Relaxed structures: MgCdO2

In MgCdO2, every Mg atom was replaced by Ca, Sr or Ba. Each began in the structure of MgCdO2, and the atoms and the lattice relaxed within its symmetry.

MgCdO2 (R-3m), relaxed in vdW-DF-cx (SIESTA):
{"group": "R-3m", "cell": {"a": 3.169, "c": 15.779}, "sites": [["Cd", "3b", 0, 0, 0.5], ["Mg", "3a", 0, 0, 0], ["O", "6c", 0, 0, 0.2601]]}

CaCdO2 (R-3m), relaxed in vdW-DF-cx (SIESTA):
{"group": "R-3m", "cell": {"a": 3.388, "c": 16.112}, "sites": [["Ca", "3a", 0, 0, 0], ["Cd", "3b", 0, 0, 0.5], ["O", "6c", 0, 0, 0.2514]]}

SrCdO2 (R-3m), relaxed in vdW-DF-cx (SIESTA):
{"group": "R-3m", "cell": {"a": 3.528, "c": 16.538}, "sites": [["Cd", "3b", 0, 0, 0.5], ["O", "6c", 0, 0, 0.2455], ["Sr", "3a", 0, 0, 0]]}

BaCdO2 (R-3m), unstable to distortion according to a learned potential, relaxed in PBEsol (Quantum ESPRESSO):
{"group": "R-3m", "cell": {"a": 3.643, "c": 17.035}, "sites": [["Ba", "3a", 0, 0, 0], ["Cd", "3b", 0, 0, 0.5], ["O", "6c", 0, 0, 0.239]]}

BaCdO2 (R-3m), unstable to distortion according to a learned potential, relaxed in vdW-DF-cx (SIESTA):
{"group": "R-3m", "cell": {"a": 3.662, "c": 17.113}, "sites": [["Ba", "3a", 0, 0, 0], ["Cd", "3b", 0, 0, 0.5], ["O", "6c", 0, 0, 0.2394]]}
